Crystal record: BaSrRuTiO6 (P4/nmm)

BaSrRuTiO6 was modelled from Sr2RuSnO6 (I4/m; itself made from SrRuO3 by substitution) by replacing 50% of the Sr by Ba in an ordered pattern, then replacing Sn by Ti, then rearranging the Ru and Ti atoms into a pattern of space group P4/nmm.

Method
The geometry is from PBE (420 eV cutoff) under symmetry constraints. Single-point runs followed with the hybrid HSE06.

Computing times, on virtual CPUs of a shared Intel Xeon (Granite Rapids) server
Method | k-points | One run
PBE | 5×5×4 | 2.6 min on 2 CPUs
r2SCAN | 5×5×4 | 4.5 min on 2 CPUs
HSE06 | 3×3×2 | 4.3 min on 8 CPUs
One run is the wall time to compute the 20-atom cell from scratch, at fixed geometry with those k-points, plus any analysis of its bands, orbitals and charges, which differs between methods.

The spins were started parallel, and another order may lie lower.

Structure
The crystal is tetragonal (P4/nmm). Its primitive cell in fractional coordinates:
a, b, c = 5.618, 5.618, 8.006 Å; α, β, γ = 90°, 90°, 90°
O 0.7486 0.2514 0.5
O 0.2486 0.7514 0
O 0.2486 0.2514 0.5
O 0.7486 0.7514 0
O 0.2486 0.2514 0
O 0.7486 0.7514 0.5
O 0.7486 0.2514 0
O 0.2486 0.7514 0.5
O 0.9986 0.0014 0.7539
O 0.4986 0.5014 0.2461
O 0.9986 0.0014 0.2461
O 0.4986 0.5014 0.7539
Ba 0.4986 0.0014 0.7502
Ba 0.9986 0.5014 0.2498
Sr 0.9986 0.5014 0.7562
Sr 0.4986 0.0014 0.2438
Ru 0.9986 0.0014 0.5
Ru 0.4986 0.5014 0.5
Ti 0.4986 0.5014 0
Ti 0.9986 0.0014 0

Properties
Property | PBE | HSE06
Formation energy (eV/atom) | −2.442 | n/a
Spin moment per atom (μB) | 0.10 | 0.20
Volume per atom (Å³) | 12.63 | n/a

It has no band gap in PBE, and the states at the Fermi level are mainly Ru d and O p.

Stability
At 0 K, the machine-learned potential MACE-MPA-0 finds it unstable, with imaginary vibration at the zone centre (down to 97i cm⁻¹). In PBE another ordering, of space group I-4m2, lies 15 meV/atom lower.